Relaxed structures: V6AlSn

The Al and Sn atoms of V6AlSn were arranged in different patterns on the sites that they share. All patterns used one cell of 24 atoms with 6 of these sites, and the atoms and the lattice relaxed.

V6AlSn (R-3), relaxed in r2SCAN:
{"group": "R-3", "cell": {"a": 6.876, "c": 8.414}, "sites": [["Al", "3a", 0, 0, 0], ["Sn", "3b", 0, 0, 0.5], ["V", "18f", 0.0099, 0.2552, 0.7546]]}

V6AlSn (R-3), relaxed in PBEsol:
{"group": "R-3", "cell": {"a": 6.824, "c": 8.37}, "sites": [["Al", "3a", 0, 0, 0], ["Sn", "3b", 0, 0, 0.5], ["V", "18f", 0.0104, 0.2548, 0.755]]}

V6AlSn (P3), relaxed in PBEsol:
{"group": "P3", "cell": {"a": 6.853, "c": 8.328}, "sites": [["Al", "1a", 0, 0, 0.0112], ["Al", "1c", "2/3", "1/3", 0.3228], ["Al", "1c", "2/3", "1/3", 0.832], ["Sn", "1a", 0, 0, 0.5071], ["Sn", "1b", "1/3", "2/3", 0.1597], ["Sn", "1b", "1/3", "2/3", 0.6674], ["V", "3d", 0.0604, 0.6692, 0.9154], ["V", "3d", 0.065, 0.4109, 0.411], ["V", "3d", 0.2546, 0.0131, 0.766], ["V", "3d", 0.2586, 0.2492, 0.2518], ["V", "3d", 0.4154, 0.0926, 0.0783], ["V", "3d", 0.4345, 0.3316, 0.5774]]}

V6AlSn (P3), relaxed in r2SCAN+D3(BJ)-ATM:
{"group": "P3", "cell": {"a": 6.877, "c": 8.351}, "sites": [["Al", "1a", 0, 0, 0.0113], ["Al", "1c", "2/3", "1/3", 0.323], ["Al", "1c", "2/3", "1/3", 0.8321], ["Sn", "1a", 0, 0, 0.5069], ["Sn", "1b", "1/3", "2/3", 0.1597], ["Sn", "1b", "1/3", "2/3", 0.6669], ["V", "3d", 0.0593, 0.6683, 0.9157], ["V", "3d", 0.0636, 0.4096, 0.4099], ["V", "3d", 0.2553, 0.0146, 0.7657], ["V", "3d", 0.2593, 0.2499, 0.2521], ["V", "3d", 0.4165, 0.0926, 0.0785], ["V", "3d", 0.4339, 0.3304, 0.5781]]}

V6AlSn (P-3), relaxed in PBEsol:
{"group": "P-3", "cell": {"a": 6.813, "c": 8.431}, "sites": [["Al", "1a", 0, 0, 0], ["Al", "2d", "1/3", "2/3", 0.1539], ["Sn", "1b", 0, 0, 0.5], ["Sn", "2d", "1/3", "2/3", 0.6741], ["V", "6g", 0.0151, 0.2571, 0.2392], ["V", "6g", 0.072, 0.403, 0.9217], ["V", "6g", 0.1021, 0.6645, 0.4053]]}

V6AlSn (P-3), relaxed in r2SCAN+D3(BJ)-ATM:
{"group": "P-3", "cell": {"a": 6.835, "c": 8.453}, "sites": [["Al", "1a", 0, 0, 0], ["Al", "2d", "1/3", "2/3", 0.1537], ["Sn", "1b", 0, 0, 0.5], ["Sn", "2d", "1/3", "2/3", 0.6738], ["V", "6g", 0.0149, 0.2573, 0.2386], ["V", "6g", 0.0724, 0.4027, 0.9214], ["V", "6g", 0.1011, 0.6632, 0.4053]]}
